Relaxed structures: Ag5CuSn2

A uniaxial stress strained Ag5CuSn2 along [001]. Positive strain is tensile. Indices refer to the conventional cell of the ordered crystal (Pm). The atoms and the rest of the lattice relaxed, so that the only stress is the imposed one.

Ag5CuSn2 (Pm), relaxed in PBE (VASP):
{"group": "Pm", "cell": {"a": 5.149, "b": 4.809, "c": 6.03, "beta": 90.27}, "sites": [["Ag", "1a", 0.1668, 0, 0.2509], ["Ag", "1a", 0.6778, 0, 0.503], ["Ag", "1b", 0.3227, 0.5, 0.9979], ["Ag", "1b", 0.8294, 0.5, 0.2487], ["Ag", "1b", 0.8448, 0.5, 0.751], ["Cu", "1a", 0.1643, 0, 0.7493], ["Sn", "1a", 0.6689, 0, 0.9904], ["Sn", "1b", 0.3253, 0.5, 0.5088]]}

Ag5CuSn2 (Pm), relaxed in PBE+D3 (CP2K):
{"group": "Pm", "cell": {"a": 5.085, "b": 4.763, "c": 5.985, "beta": 90.37}, "sites": [["Ag", "1a", 0.1673, 0, 0.2515], ["Ag", "1a", 0.6772, 0, 0.4965], ["Ag", "1b", 0.3224, 0.5, 0.0019], ["Ag", "1b", 0.8285, 0.5, 0.2471], ["Ag", "1b", 0.8393, 0.5, 0.749], ["Cu", "1a", 0.1718, 0, 0.7564], ["Sn", "1a", 0.6709, 0, 0.9873], ["Sn", "1b", 0.3227, 0.5, 0.5103]]}

Ag5CuSn2 (Pm), -1.2% uniaxial strain along [001], relaxed in PBE (VASP):
{"group": "Pm", "cell": {"a": 5.174, "b": 4.828, "c": 5.957, "beta": 90.34}, "sites": [["Ag", "1a", 0.1655, 0, 0.2511], ["Ag", "1a", 0.6781, 0, 0.5019], ["Ag", "1b", 0.3227, 0.5, 0.9991], ["Ag", "1b", 0.8305, 0.5, 0.2488], ["Ag", "1b", 0.8456, 0.5, 0.751], ["Cu", "1a", 0.164, 0, 0.7488], ["Sn", "1a", 0.6666, 0, 0.9906], ["Sn", "1b", 0.3271, 0.5, 0.5088]]}

Ag5CuSn2 (Pm), -1.2% uniaxial strain along [001], relaxed in PBE+D3 (CP2K):
{"group": "Pm", "cell": {"a": 5.115, "b": 4.779, "c": 5.909, "beta": 90.57}, "sites": [["Ag", "1a", 0.1673, 0, 0.2517], ["Ag", "1a", 0.678, 0, 0.4947], ["Ag", "1b", 0.3245, 0.5, 0.0037], ["Ag", "1b", 0.8322, 0.5, 0.2472], ["Ag", "1b", 0.8422, 0.5, 0.7499], ["Cu", "1a", 0.162, 0, 0.7543], ["Sn", "1a", 0.6675, 0, 0.987], ["Sn", "1b", 0.3263, 0.5, 0.5115]]}

Ag5CuSn2 (Pm), -2.4% uniaxial strain along [001], relaxed in PBE (VASP):
{"group": "Pm", "cell": {"a": 5.2, "b": 4.844, "c": 5.884, "beta": 90.37}, "sites": [["Ag", "1a", 0.1644, 0, 0.2514], ["Ag", "1a", 0.6785, 0, 0.501], ["Ag", "1b", 0.3225, 0.5, 0.0001], ["Ag", "1b", 0.8314, 0.5, 0.2483], ["Ag", "1b", 0.8464, 0.5, 0.7506], ["Cu", "1a", 0.1637, 0, 0.7492], ["Sn", "1a", 0.6643, 0, 0.9909], ["Sn", "1b", 0.3288, 0.5, 0.5085]]}

Ag5CuSn2 (Pm), -2.4% uniaxial strain along [001], relaxed in PBE+D3 (CP2K):
{"group": "Pm", "cell": {"a": 5.141, "b": 4.795, "c": 5.837, "beta": 90.69}, "sites": [["Ag", "1a", 0.1655, 0, 0.2502], ["Ag", "1a", 0.6779, 0, 0.4952], ["Ag", "1b", 0.325, 0.5, 0.0066], ["Ag", "1b", 0.8334, 0.5, 0.2498], ["Ag", "1b", 0.8436, 0.5, 0.7525], ["Cu", "1a", 0.1612, 0, 0.745], ["Sn", "1a", 0.6651, 0, 0.9879], ["Sn", "1b", 0.3283, 0.5, 0.5129]]}

Ag5CuSn2 (Pm), -3.6% uniaxial strain along [001], relaxed in PBE (VASP):
{"group": "Pm", "cell": {"a": 5.227, "b": 4.861, "c": 5.812, "beta": 90.47}, "sites": [["Ag", "1a", 0.1631, 0, 0.2515], ["Ag", "1a", 0.6792, 0, 0.4999], ["Ag", "1b", 0.3224, 0.5, 0.0014], ["Ag", "1b", 0.8322, 0.5, 0.2482], ["Ag", "1b", 0.8474, 0.5, 0.7505], ["Cu", "1a", 0.1633, 0, 0.749], ["Sn", "1a", 0.6617, 0, 0.9909], ["Sn", "1b", 0.3307, 0.5, 0.5087]]}

Ag5CuSn2 (Pm), -3.6% uniaxial strain along [001], relaxed in r2SCAN (VASP):
{"group": "Pm", "cell": {"a": 5.169, "b": 4.796, "c": 5.763, "beta": 90.33}, "sites": [["Ag", "1a", 0.1626, 0, 0.2514], ["Ag", "1a", 0.6761, 0, 0.5007], ["Ag", "1b", 0.324, 0.5, 0.0005], ["Ag", "1b", 0.8311, 0.5, 0.2484], ["Ag", "1b", 0.8477, 0.5, 0.7506], ["Cu", "1a", 0.166, 0, 0.7492], ["Sn", "1a", 0.665, 0, 0.9907], ["Sn", "1b", 0.3275, 0.5, 0.5086]]}

Ag5CuSn2 (Pm), -3.6% uniaxial strain along [001], relaxed in PBE+D3 (CP2K):
{"group": "Pm", "cell": {"a": 5.167, "b": 4.811, "c": 5.765, "beta": 90.83}, "sites": [["Ag", "1a", 0.1641, 0, 0.2501], ["Ag", "1a", 0.6785, 0, 0.4941], ["Ag", "1b", 0.3249, 0.5, 0.0079], ["Ag", "1b", 0.8345, 0.5, 0.2497], ["Ag", "1b", 0.8446, 0.5, 0.7524], ["Cu", "1a", 0.1608, 0, 0.7449], ["Sn", "1a", 0.6625, 0, 0.9875], ["Sn", "1b", 0.3301, 0.5, 0.5133]]}

Ag5CuSn2 (Pm), -3.6% uniaxial strain along [001], other dimensions held, relaxed in PBE (VASP):
{"group": "Pm", "cell": {"a": 5.15, "b": 4.809, "c": 5.812, "beta": 90.26}, "sites": [["Ag", "1a", 0.164, 0, 0.2512], ["Ag", "1a", 0.6766, 0, 0.5009], ["Ag", "1b", 0.3239, 0.5, 0], ["Ag", "1b", 0.8318, 0.5, 0.2485], ["Ag", "1b", 0.8463, 0.5, 0.7507], ["Cu", "1a", 0.1635, 0, 0.7492], ["Sn", "1a", 0.6645, 0, 0.9912], ["Sn", "1b", 0.3293, 0.5, 0.5081]]}

Ag5CuSn2 (Pm), -3.6% uniaxial strain along [001], other dimensions held, relaxed in PBE+D3 (CP2K):
{"group": "Pm", "cell": {"a": 5.088, "b": 4.764, "c": 5.765, "beta": 90.48}, "sites": [["Ag", "1a", 0.1652, 0, 0.25], ["Ag", "1a", 0.6762, 0, 0.4959], ["Ag", "1b", 0.3261, 0.5, 0.0058], ["Ag", "1b", 0.8337, 0.5, 0.2501], ["Ag", "1b", 0.8433, 0.5, 0.7526], ["Cu", "1a", 0.1614, 0, 0.745], ["Sn", "1a", 0.6652, 0, 0.9885], ["Sn", "1b", 0.3289, 0.5, 0.5121]]}
